Sn2Si3Ge5 (R3m)

The starting structure is that of SiGe (F-43m), with 2/5 of the Si replaced by Sn in one ordered arrangement.

The geometry is from PBEsol (420 eV cutoff) under symmetry constraints. Single-point runs followed with the hybrid HSEsol. Values from the machine-learned potential PET-OMAD-S follow a separate relaxation.

Computing times, on virtual CPUs of a shared Intel Xeon (Granite Rapids) server
Method | k-points | One run
PBEsol | 9×9×9 | 3.5 min on 2 CPUs
r2SCAN | 9×9×9 | 7.4 min on 1 CPU
HSEsol | 5×5×5 | 4.5 min on 4 CPUs
PET-OMAD-S | n/a | under 1 s on 1 CPU
One run is the wall time to compute the 10-atom cell from scratch, at fixed geometry with those k-points, plus any analysis of its bands, orbitals and charges, which differs between methods.

The crystal is trigonal (R3m). Its primitive cell in extended XYZ format, in Å:
10
Lattice="2.0381 1.1767 16.7078 -2.0381 1.1767 16.7078 0 -2.3534 16.7078" pbc="T T T"
Si 0 0 0.002
Si 0 0 9.929
Si 0 0 40.197
Ge 0 0 32.682
Ge 0 0 12.314
Ge 0 0 42.606
Ge 0 0 22.755
Ge 0 0 2.387
Sn 0 0 30.039
Sn 0 0 20.112

Si has 4 Ge at 2.39 to 2.47 Å; Sn has 4 Ge at 2.56 to 2.64 Å.

Property | PBEsol | HSEsol | PET-OMAD-S
Band gap (eV) | 0.00 | 0.20 | n/a
Formation energy (eV/atom) | 0.076 | n/a | 0.071
Volume per atom (Å³) | 24.04 | n/a | 23.99
Bulk modulus (GPa) | n/a | n/a | 62

It has no band gap in PBEsol.

At 0 K, PET-OMAD-S finds no imaginary vibration at the zone centre. In PBEsol it is unstable against its elements.